Relaxed structures: GeS

In GeS, one S atom in 16 was replaced by As or Sb. All runs used one cell of 32 atoms, in which the atoms and the lattice relaxed.

As substituting for S in GeS (Pnma), 1 in 16, relaxed in PBEsol (GPAW):
32
Lattice="-0.0364 0 -8.361 -0.0182 -7.3014 -4.1805 -10.2727 0 -0.0442" pbc="T T T"
Ge -9.105 -6.389 -12.031
Ge -4.014 -6.389 -11.103
As -1.516 -6.389 -10.607
S -8.756 -4.564 -10.46
Ge -6.356 -4.589 -9.939
Ge -1.218 -4.532 -8.911
Ge -1.317 -0.903 -8.823
S -3.72 -0.95 -8.452
S -3.617 -4.569 -8.363
S -6.687 -2.757 -8.374
S -6.693 -6.389 -8.333
Ge -9.125 -6.389 -7.865
Ge -9.108 -2.754 -7.884
Ge -3.92 -6.389 -6.768
Ge -3.942 -2.752 -6.783
S -8.805 -4.56 -6.266
S -1.542 -2.748 -6.298
S -8.738 -0.912 -6.279
S -1.528 -6.389 -6.243
Ge -6.399 -4.552 -5.811
Ge -6.338 -0.887 -5.758
Ge -1.2 -0.944 -4.73
Ge -1.299 -4.573 -4.643
S -3.702 -4.526 -4.272
S -6.657 -6.389 -4.22
S -6.669 -2.72 -4.194
S -3.599 -0.907 -4.183
Ge -9.089 -2.722 -3.704
Ge -3.923 -2.724 -2.603
S -1.524 -2.728 -2.118
S -8.787 -0.916 -2.086
Ge -6.381 -0.924 -1.63

Sb substituting for S in GeS (Pnma), 1 in 16, relaxed in PBEsol (GPAW):
32
Lattice="-0.0438 0 -8.487 -0.0219 -7.3542 -4.2435 -10.2255 0 -0.0552" pbc="T T T"
Ge -9.088 -6.435 -12.142
Ge -4.271 -6.435 -11.519
Sb -1.586 -6.435 -10.751
S -8.704 -4.606 -10.611
Ge -6.323 -4.64 -10.066
Ge -1.224 -4.468 -8.955
Ge -1.308 -0.922 -9.012
S -3.725 -1.002 -8.668
S -6.651 -6.435 -8.457
S -6.64 -2.791 -8.531
S -3.605 -4.602 -8.428
Ge -9.073 -6.435 -7.967
Ge -9.066 -2.776 -7.987
Ge -3.946 -2.757 -6.9
Ge -3.886 -6.435 -6.841
S -8.733 -4.587 -6.379
S -1.549 -2.751 -6.386
S -8.682 -0.91 -6.368
S -1.501 -6.435 -6.342
Ge -6.33 -4.557 -5.907
Ge -6.301 -0.876 -5.823
Ge -1.287 -4.594 -4.768
Ge -1.202 -1.047 -4.711
S -3.703 -4.514 -4.425
S -6.597 -6.435 -4.299
S -6.618 -2.725 -4.288
S -3.583 -0.914 -4.184
Ge -9.044 -2.739 -3.743
Ge -3.925 -2.758 -2.656
S -1.528 -2.765 -2.143
S -8.711 -0.928 -2.136
Ge -6.309 -0.958 -1.663
